Relaxed structures: GaAl5SbAs5

Biaxial strain was applied to GaAl5SbAs5 in the (0001) plane. Positive strain is tensile. Indices refer to the conventional cell of the ordered crystal (P3m1). The atoms and the rest of the lattice relaxed, so that the only stress is the imposed one.

GaAl5SbAs5 (P3m1), relaxed in WC (GPAW):
{"group": "P3m1", "cell": {"a": 4.062, "c": 20.089}, "sites": [["Al", "1a", 0, 0, 0.1653], ["Al", "1a", 0, 0, 0.4913], ["Al", "1a", 0, 0, 0.8385], ["Al", "1c", "2/3", "1/3", 0.3285], ["Al", "1c", "2/3", "1/3", 0.6762], ["As", "1a", 0, 0, 0.2884], ["As", "1a", 0, 0, 0.9616], ["As", "1c", "2/3", "1/3", 0.1258], ["As", "1c", "2/3", "1/3", 0.4516], ["As", "1c", "2/3", "1/3", 0.7989], ["Ga", "1c", "2/3", "1/3", 0.0026], ["Sb", "1a", 0, 0, 0.6233]]}

GaAl5SbAs5 (P3m1), relaxed in TPSSh (VASP):
{"group": "P3m1", "cell": {"a": 4.069, "c": 20.115}, "sites": [["Al", "1a", 0, 0, 0.1652], ["Al", "1a", 0, 0, 0.4909], ["Al", "1a", 0, 0, 0.8388], ["Al", "1c", "2/3", "1/3", 0.3282], ["Al", "1c", "2/3", "1/3", 0.6766], ["As", "1a", 0, 0, 0.2882], ["As", "1a", 0, 0, 0.9619], ["As", "1c", "2/3", "1/3", 0.1256], ["As", "1c", "2/3", "1/3", 0.4512], ["As", "1c", "2/3", "1/3", 0.7993], ["Ga", "1c", "2/3", "1/3", 0.0026], ["Sb", "1a", 0, 0, 0.6234]]}

GaAl5SbAs5 (P3m1), -1.5% biaxial strain in the (0001) plane, relaxed in HSE06 (our DFT code):
{"group": "P3m1", "cell": {"a": 4.003, "c": 20.225}, "sites": [["Al", "1a", 0, 0, 0.1657], ["Al", "1a", 0, 0, 0.4916], ["Al", "1a", 0, 0, 0.8393], ["Al", "1c", "2/3", "1/3", 0.3288], ["Al", "1c", "2/3", "1/3", 0.677], ["As", "1a", 0, 0, 0.2878], ["As", "1a", 0, 0, 0.9615], ["As", "1c", "2/3", "1/3", 0.125], ["As", "1c", "2/3", "1/3", 0.4509], ["As", "1c", "2/3", "1/3", 0.7986], ["Ga", "1c", "2/3", "1/3", 0.003], ["Sb", "1a", 0, 0, 0.6228]]}

GaAl5SbAs5 (P3m1), -1.5% biaxial strain in the (0001) plane, relaxed in PBEsol (our DFT code):
{"group": "P3m1", "cell": {"a": 3.994, "c": 20.202}, "sites": [["Al", "1a", 0, 0, 0.1655], ["Al", "1a", 0, 0, 0.4916], ["Al", "1a", 0, 0, 0.8397], ["Al", "1c", "2/3", "1/3", 0.3287], ["Al", "1c", "2/3", "1/3", 0.6773], ["As", "1a", 0, 0, 0.2875], ["As", "1a", 0, 0, 0.9618], ["As", "1c", "2/3", "1/3", 0.1247], ["As", "1c", "2/3", "1/3", 0.4507], ["As", "1c", "2/3", "1/3", 0.7989], ["Ga", "1c", "2/3", "1/3", 0.0031], ["Sb", "1a", 0, 0, 0.6225]]}

GaAl5SbAs5 (P3m1), -1.5% biaxial strain in the (0001) plane, relaxed in r2SCAN (our DFT code):
{"group": "P3m1", "cell": {"a": 3.999, "c": 20.222}, "sites": [["Al", "1a", 0, 0, 0.1655], ["Al", "1a", 0, 0, 0.4915], ["Al", "1a", 0, 0, 0.8396], ["Al", "1c", "2/3", "1/3", 0.3287], ["Al", "1c", "2/3", "1/3", 0.6773], ["As", "1a", 0, 0, 0.2875], ["As", "1a", 0, 0, 0.9616], ["As", "1c", "2/3", "1/3", 0.1249], ["As", "1c", "2/3", "1/3", 0.4507], ["As", "1c", "2/3", "1/3", 0.7988], ["Ga", "1c", "2/3", "1/3", 0.0031], ["Sb", "1a", 0, 0, 0.6227]]}

GaAl5SbAs5 (P3m1), -1.5% biaxial strain in the (0001) plane, relaxed in WC (GPAW):
{"group": "P3m1", "cell": {"a": 4.001, "c": 20.236}, "sites": [["Al", "1a", 0, 0, 0.1658], ["Al", "1a", 0, 0, 0.4918], ["Al", "1a", 0, 0, 0.8393], ["Al", "1c", "2/3", "1/3", 0.329], ["Al", "1c", "2/3", "1/3", 0.6769], ["As", "1a", 0, 0, 0.2878], ["As", "1a", 0, 0, 0.9612], ["As", "1c", "2/3", "1/3", 0.1251], ["As", "1c", "2/3", "1/3", 0.4509], ["As", "1c", "2/3", "1/3", 0.7985], ["Ga", "1c", "2/3", "1/3", 0.0031], ["Sb", "1a", 0, 0, 0.6225]]}

GaAl5SbAs5 (P3m1), -1.5% biaxial strain in the (0001) plane, relaxed in TPSSh (VASP):
{"group": "P3m1", "cell": {"a": 4.008, "c": 20.25}, "sites": [["Al", "1a", 0, 0, 0.1656], ["Al", "1a", 0, 0, 0.4914], ["Al", "1a", 0, 0, 0.8395], ["Al", "1c", "2/3", "1/3", 0.3286], ["Al", "1c", "2/3", "1/3", 0.6773], ["As", "1a", 0, 0, 0.2876], ["As", "1a", 0, 0, 0.9616], ["As", "1c", "2/3", "1/3", 0.125], ["As", "1c", "2/3", "1/3", 0.4507], ["As", "1c", "2/3", "1/3", 0.7989], ["Ga", "1c", "2/3", "1/3", 0.003], ["Sb", "1a", 0, 0, 0.6227]]}

GaAl5SbAs5 (P3m1), -3% biaxial strain in the (0001) plane, relaxed in HSE06 (our DFT code):
{"group": "P3m1", "cell": {"a": 3.942, "c": 20.367}, "sites": [["Al", "1a", 0, 0, 0.1662], ["Al", "1a", 0, 0, 0.4922], ["Al", "1a", 0, 0, 0.84], ["Al", "1c", "2/3", "1/3", 0.3293], ["Al", "1c", "2/3", "1/3", 0.6777], ["As", "1a", 0, 0, 0.2871], ["As", "1a", 0, 0, 0.9611], ["As", "1c", "2/3", "1/3", 0.1243], ["As", "1c", "2/3", "1/3", 0.4502], ["As", "1c", "2/3", "1/3", 0.7982], ["Ga", "1c", "2/3", "1/3", 0.0036], ["Sb", "1a", 0, 0, 0.6221]]}

GaAl5SbAs5 (P3m1), -3% biaxial strain in the (0001) plane, relaxed in PBEsol (our DFT code):
{"group": "P3m1", "cell": {"a": 3.933, "c": 20.353}, "sites": [["Al", "1a", 0, 0, 0.166], ["Al", "1a", 0, 0, 0.4922], ["Al", "1a", 0, 0, 0.8404], ["Al", "1c", "2/3", "1/3", 0.3292], ["Al", "1c", "2/3", "1/3", 0.6781], ["As", "1a", 0, 0, 0.2868], ["As", "1a", 0, 0, 0.9614], ["As", "1c", "2/3", "1/3", 0.124], ["As", "1c", "2/3", "1/3", 0.45], ["As", "1c", "2/3", "1/3", 0.7984], ["Ga", "1c", "2/3", "1/3", 0.0037], ["Sb", "1a", 0, 0, 0.6218]]}

GaAl5SbAs5 (P3m1), -3% biaxial strain in the (0001) plane, relaxed in r2SCAN (our DFT code):
{"group": "P3m1", "cell": {"a": 3.938, "c": 20.357}, "sites": [["Al", "1a", 0, 0, 0.166], ["Al", "1a", 0, 0, 0.492], ["Al", "1a", 0, 0, 0.8403], ["Al", "1c", "2/3", "1/3", 0.3291], ["Al", "1c", "2/3", "1/3", 0.678], ["As", "1a", 0, 0, 0.2869], ["As", "1a", 0, 0, 0.9613], ["As", "1c", "2/3", "1/3", 0.1242], ["As", "1c", "2/3", "1/3", 0.4501], ["As", "1c", "2/3", "1/3", 0.7984], ["Ga", "1c", "2/3", "1/3", 0.0037], ["Sb", "1a", 0, 0, 0.622]]}

GaAl5SbAs5 (P3m1), -3% biaxial strain in the (0001) plane, relaxed in WC (GPAW):
{"group": "P3m1", "cell": {"a": 3.94, "c": 20.391}, "sites": [["Al", "1a", 0, 0, 0.1663], ["Al", "1a", 0, 0, 0.4924], ["Al", "1a", 0, 0, 0.84], ["Al", "1c", "2/3", "1/3", 0.3295], ["Al", "1c", "2/3", "1/3", 0.6776], ["As", "1a", 0, 0, 0.2871], ["As", "1a", 0, 0, 0.9608], ["As", "1c", "2/3", "1/3", 0.1245], ["As", "1c", "2/3", "1/3", 0.4503], ["As", "1c", "2/3", "1/3", 0.798], ["Ga", "1c", "2/3", "1/3", 0.0037], ["Sb", "1a", 0, 0, 0.6218]]}

GaAl5SbAs5 (P3m1), -3% biaxial strain in the (0001) plane, relaxed in TPSSh (VASP):
{"group": "P3m1", "cell": {"a": 3.947, "c": 20.394}, "sites": [["Al", "1a", 0, 0, 0.166], ["Al", "1a", 0, 0, 0.492], ["Al", "1a", 0, 0, 0.8402], ["Al", "1c", "2/3", "1/3", 0.3291], ["Al", "1c", "2/3", "1/3", 0.6781], ["As", "1a", 0, 0, 0.287], ["As", "1a", 0, 0, 0.9612], ["As", "1c", "2/3", "1/3", 0.1242], ["As", "1c", "2/3", "1/3", 0.4501], ["As", "1c", "2/3", "1/3", 0.7985], ["Ga", "1c", "2/3", "1/3", 0.0034], ["Sb", "1a", 0, 0, 0.6221]]}

GaAl5SbAs5 (P3m1), -4.5% biaxial strain in the (0001) plane, relaxed in HSE06 (our DFT code):
{"group": "P3m1", "cell": {"a": 3.881, "c": 20.517}, "sites": [["Al", "1a", 0, 0, 0.1667], ["Al", "1a", 0, 0, 0.4928], ["Al", "1a", 0, 0, 0.8408], ["Al", "1c", "2/3", "1/3", 0.3298], ["Al", "1c", "2/3", "1/3", 0.6784], ["As", "1a", 0, 0, 0.2864], ["As", "1a", 0, 0, 0.9607], ["As", "1c", "2/3", "1/3", 0.1237], ["As", "1c", "2/3", "1/3", 0.4496], ["As", "1c", "2/3", "1/3", 0.7977], ["Ga", "1c", "2/3", "1/3", 0.0041], ["Sb", "1a", 0, 0, 0.6213]]}

GaAl5SbAs5 (P3m1), -4.5% biaxial strain in the (0001) plane, relaxed in PBEsol (our DFT code):
{"group": "P3m1", "cell": {"a": 3.873, "c": 20.544}, "sites": [["Al", "1a", 0, 0, 0.1665], ["Al", "1a", 0, 0, 0.4922], ["Al", "1a", 0, 0, 0.8417], ["Al", "1c", "2/3", "1/3", 0.3294], ["Al", "1c", "2/3", "1/3", 0.6797], ["As", "1a", 0, 0, 0.286], ["As", "1a", 0, 0, 0.961], ["As", "1c", "2/3", "1/3", 0.1233], ["As", "1c", "2/3", "1/3", 0.449], ["As", "1c", "2/3", "1/3", 0.7982], ["Ga", "1c", "2/3", "1/3", 0.0044], ["Sb", "1a", 0, 0, 0.6208]]}

GaAl5SbAs5 (P3m1), -4.5% biaxial strain in the (0001) plane, relaxed in r2SCAN (our DFT code):
{"group": "P3m1", "cell": {"a": 3.877, "c": 20.501}, "sites": [["Al", "1a", 0, 0, 0.1665], ["Al", "1a", 0, 0, 0.4926], ["Al", "1a", 0, 0, 0.841], ["Al", "1c", "2/3", "1/3", 0.3297], ["Al", "1c", "2/3", "1/3", 0.6787], ["As", "1a", 0, 0, 0.2863], ["As", "1a", 0, 0, 0.9609], ["As", "1c", "2/3", "1/3", 0.1235], ["As", "1c", "2/3", "1/3", 0.4494], ["As", "1c", "2/3", "1/3", 0.7979], ["Ga", "1c", "2/3", "1/3", 0.0043], ["Sb", "1a", 0, 0, 0.6213]]}

GaAl5SbAs5 (P3m1), -4.5% biaxial strain in the (0001) plane, relaxed in WC (GPAW):
{"group": "P3m1", "cell": {"a": 3.879, "c": 20.581}, "sites": [["Al", "1a", 0, 0, 0.1669], ["Al", "1a", 0, 0, 0.4925], ["Al", "1a", 0, 0, 0.8411], ["Al", "1c", "2/3", "1/3", 0.3297], ["Al", "1c", "2/3", "1/3", 0.6791], ["As", "1a", 0, 0, 0.2863], ["As", "1a", 0, 0, 0.9603], ["As", "1c", "2/3", "1/3", 0.1238], ["As", "1c", "2/3", "1/3", 0.4493], ["As", "1c", "2/3", "1/3", 0.7976], ["Ga", "1c", "2/3", "1/3", 0.0044], ["Sb", "1a", 0, 0, 0.6208]]}

GaAl5SbAs5 (P3m1), -4.5% biaxial strain in the (0001) plane, relaxed in TPSSh (VASP):
{"group": "P3m1", "cell": {"a": 3.886, "c": 20.547}, "sites": [["Al", "1a", 0, 0, 0.1665], ["Al", "1a", 0, 0, 0.4926], ["Al", "1a", 0, 0, 0.841], ["Al", "1c", "2/3", "1/3", 0.3297], ["Al", "1c", "2/3", "1/3", 0.6788], ["As", "1a", 0, 0, 0.2863], ["As", "1a", 0, 0, 0.9608], ["As", "1c", "2/3", "1/3", 0.1235], ["As", "1c", "2/3", "1/3", 0.4494], ["As", "1c", "2/3", "1/3", 0.798], ["Ga", "1c", "2/3", "1/3", 0.004], ["Sb", "1a", 0, 0, 0.6213]]}

GaAl5SbAs5 (P3m1), -4.5% biaxial strain in the (0001) plane, other dimensions held, relaxed in HSE06 (our DFT code):
{"group": "P3m1", "cell": {"a": 3.881, "c": 20.092}, "sites": [["Al", "1a", 0, 0, 0.1663], ["Al", "1a", 0, 0, 0.4922], ["Al", "1a", 0, 0, 0.8403], ["Al", "1c", "2/3", "1/3", 0.3294], ["Al", "1c", "2/3", "1/3", 0.6782], ["As", "1a", 0, 0, 0.2869], ["As", "1a", 0, 0, 0.961], ["As", "1c", "2/3", "1/3", 0.1242], ["As", "1c", "2/3", "1/3", 0.45], ["As", "1c", "2/3", "1/3", 0.7982], ["Ga", "1c", "2/3", "1/3", 0.0038], ["Sb", "1a", 0, 0, 0.6215]]}

GaAl5SbAs5 (P3m1), -4.5% biaxial strain in the (0001) plane, other dimensions held, relaxed in PBEsol (our DFT code):
{"group": "P3m1", "cell": {"a": 3.873, "c": 20.059}, "sites": [["Al", "1a", 0, 0, 0.1661], ["Al", "1a", 0, 0, 0.4921], ["Al", "1a", 0, 0, 0.8408], ["Al", "1c", "2/3", "1/3", 0.3292], ["Al", "1c", "2/3", "1/3", 0.6785], ["As", "1a", 0, 0, 0.2866], ["As", "1a", 0, 0, 0.9614], ["As", "1c", "2/3", "1/3", 0.1239], ["As", "1c", "2/3", "1/3", 0.4498], ["As", "1c", "2/3", "1/3", 0.7985], ["Ga", "1c", "2/3", "1/3", 0.0039], ["Sb", "1a", 0, 0, 0.6212]]}

GaAl5SbAs5 (P3m1), -4.5% biaxial strain in the (0001) plane, other dimensions held, relaxed in r2SCAN (our DFT code):
{"group": "P3m1", "cell": {"a": 3.877, "c": 20.095}, "sites": [["Al", "1a", 0, 0, 0.1661], ["Al", "1a", 0, 0, 0.4921], ["Al", "1a", 0, 0, 0.8406], ["Al", "1c", "2/3", "1/3", 0.3292], ["Al", "1c", "2/3", "1/3", 0.6784], ["As", "1a", 0, 0, 0.2867], ["As", "1a", 0, 0, 0.9613], ["As", "1c", "2/3", "1/3", 0.124], ["As", "1c", "2/3", "1/3", 0.4498], ["As", "1c", "2/3", "1/3", 0.7984], ["Ga", "1c", "2/3", "1/3", 0.0039], ["Sb", "1a", 0, 0, 0.6214]]}

GaAl5SbAs5 (P3m1), -4.5% biaxial strain in the (0001) plane, other dimensions held, relaxed in WC (GPAW):
{"group": "P3m1", "cell": {"a": 3.879, "c": 20.089}, "sites": [["Al", "1a", 0, 0, 0.1665], ["Al", "1a", 0, 0, 0.4924], ["Al", "1a", 0, 0, 0.8402], ["Al", "1c", "2/3", "1/3", 0.3295], ["Al", "1c", "2/3", "1/3", 0.6781], ["As", "1a", 0, 0, 0.287], ["As", "1a", 0, 0, 0.9607], ["As", "1c", "2/3", "1/3", 0.1244], ["As", "1c", "2/3", "1/3", 0.4501], ["As", "1c", "2/3", "1/3", 0.798], ["Ga", "1c", "2/3", "1/3", 0.0039], ["Sb", "1a", 0, 0, 0.6212]]}

GaAl5SbAs5 (P3m1), -4.5% biaxial strain in the (0001) plane, other dimensions held, relaxed in TPSSh (VASP):
{"group": "P3m1", "cell": {"a": 3.886, "c": 20.114}, "sites": [["Al", "1a", 0, 0, 0.1661], ["Al", "1a", 0, 0, 0.492], ["Al", "1a", 0, 0, 0.8406], ["Al", "1c", "2/3", "1/3", 0.3292], ["Al", "1c", "2/3", "1/3", 0.6786], ["As", "1a", 0, 0, 0.2867], ["As", "1a", 0, 0, 0.9612], ["As", "1c", "2/3", "1/3", 0.124], ["As", "1c", "2/3", "1/3", 0.4498], ["As", "1c", "2/3", "1/3", 0.7986], ["Ga", "1c", "2/3", "1/3", 0.0037], ["Sb", "1a", 0, 0, 0.6214]]}
